Crystal record: NaAgCO3 (P63/mmc)

This crystal was derived from Na2CO3 (P63/mmc) by replacing 50% of the Na by Ag in an ordered pattern.

Method
We optimised the atoms and lattice with plane-wave r2SCAN in VASP, keeping the symmetry. We then ran the hybrid HSE03 (VASP) on the result. For comparison we relaxed it with PBE (GPAW).

Computing times, on virtual CPUs of a shared server
Method | k-points | One run
r2SCAN (VASP) | 5×5×4 | not given
r2SCAN (GPAW) | 5×5×4 | 2.5 min on 8 CPUs
PBE (GPAW) | 5×5×4 | 3.1 min on 2 CPUs
rSCAN (Quantum ESPRESSO) | 5×5×4 | not given
HSE03 (VASP) | 3×3×2 | not given
One run is the wall time to compute the 12-atom cell from scratch, at fixed geometry with those k-points, plus any analysis of its bands, orbitals and charges, which differs between methods.

A machine-learned potential finds that this structure, once disturbed, distorts and gains at least 38 meV per atom. The HSE03 k-mesh misses a band edge, which was reached by a step of 0.14 eV along the r2SCAN bands. The formation energy's elemental references include diamond-cubic C.

Properties
Property | r2SCAN | HSE03 | PBE
Band gap (eV) | 1.47 | 2.48 | 0.94
Formation energy (eV/atom) | −1.358 | n/a | −1.218
Volume per atom (Å³) | 12.18 | n/a | 13.15
Harmonic-mean electron mass (m_e) | 0.471 | n/a | 0.461

In r2SCAN the gap is indirect; the valence edge is mainly O p and Ag d; the conduction edge is mainly Ag s.

Stability
At 0 K, the machine-learned potential MACE-MPA-0+D3(BJ) finds it unstable, with imaginary vibration at the zone centre (down to 198i cm⁻¹).

Structure
The crystal is hexagonal (P63/mmc). Its primitive cell in POSCAR format:
NaAgCO3
1.0
5.2001 0 0
-2.6001 4.5034 0
0 0 6.243
C O Ag Na
2 6 2 2
Direct
0.6667 0.3333 0.25
0.3333 0.6667 0.75
0.81 0.62 0.25
0.19 0.38 0.75
0.19 0.81 0.75
0.38 0.19 0.25
0.81 0.19 0.25
0.62 0.81 0.75
0.3333 0.6667 0.25
0.6667 0.3333 0.75
0 0 0.5
0 0 0